Relaxed structures: TlInTe2

Biaxial strain was applied to TlInTe2 in the (110) plane. Positive strain is tensile. The atoms and the rest of the lattice relaxed, so that the only stress is the imposed one.

TlInTe2 (I4/mcm), relaxed in LDA (Quantum ESPRESSO):
{"group": "I4/mcm", "cell": {"a": 8.279, "c": 7.037}, "sites": [["In", "4b", 0, 0.5, 0.25], ["Te", "8h", 0.1866, 0.3134, 0.5], ["Tl", "4a", 0, 0, 0.25]]}

TlInTe2 (I4/mcm), -1% biaxial strain in the (110) plane, relaxed in LDA (Quantum ESPRESSO):
{"group": "Fmmm", "cell": {"a": 6.967, "b": 11.592, "c": 11.791}, "sites": [["In", "8g", 0.2496, 0, 0], ["Te", "8h", 0, 0.1888, 0.5], ["Te", "8i", 0, 0, 0.1864], ["Tl", "8f", 0.25, 0.25, 0.25]]}

TlInTe2 (I4/mcm), +1% biaxial strain in the (110) plane, relaxed in LDA (Quantum ESPRESSO):
{"group": "Fmmm", "cell": {"a": 7.107, "b": 11.61, "c": 11.826}, "sites": [["In", "8g", 0.2497, 0, 0], ["Te", "8h", 0, 0.187, 0.5], ["Te", "8i", 0, 0, 0.1844], ["Tl", "8f", 0.25, 0.25, 0.25]]}

TlInTe2 (I4/mcm), +2% biaxial strain in the (110) plane, relaxed in LDA (Quantum ESPRESSO):
{"group": "Fmmm", "cell": {"a": 7.178, "b": 11.533, "c": 11.943}, "sites": [["In", "8g", 0.2494, 0, 0], ["Te", "8h", 0, 0.1871, 0.5], ["Te", "8i", 0, 0, 0.1822], ["Tl", "8f", 0.25, 0.25, 0.25]]}

TlInTe2 (I4/mcm), +2% biaxial strain in the (110) plane, other dimensions held, relaxed in LDA (Quantum ESPRESSO):
{"group": "Fmmm", "cell": {"a": 7.178, "b": 11.709, "c": 11.943}, "sites": [["In", "8g", 0.2497, 0, 0], ["Te", "8h", 0, 0.1849, 0.5], ["Te", "8i", 0, 0, 0.1821], ["Tl", "8f", 0.25, 0.25, 0.25]]}
